Relaxed structures: GdYN2

Hydrostatic pressure was applied to GdYN2. The atoms and the lattice relaxed at each pressure.

GdYN2 (P-6m2), at 5 GPa, spin-polarized, relaxed in PBEsol:
{"group": "P-6m2", "cell": {"a": 3.964, "c": 4.859}, "sites": [["Gd", "1c", "1/3", "2/3", 0], ["N", "1a", 0, 0, 0], ["N", "1d", "1/3", "2/3", 0.5], ["Y", "1b", 0, 0, 0.5]]}

GdYN2 (P-6m2), at 10 GPa, spin-polarized, relaxed in PBEsol:
{"group": "P-6m2", "cell": {"a": 3.921, "c": 4.816}, "sites": [["Gd", "1c", "1/3", "2/3", 0], ["N", "1a", 0, 0, 0], ["N", "1d", "1/3", "2/3", 0.5], ["Y", "1b", 0, 0, 0.5]]}

GdYN2 (P-6m2), at 15 GPa, spin-polarized, relaxed in PBEsol:
{"group": "P-6m2", "cell": {"a": 3.884, "c": 4.776}, "sites": [["Gd", "1c", "1/3", "2/3", 0], ["N", "1a", 0, 0, 0], ["N", "1d", "1/3", "2/3", 0.5], ["Y", "1b", 0, 0, 0.5]]}
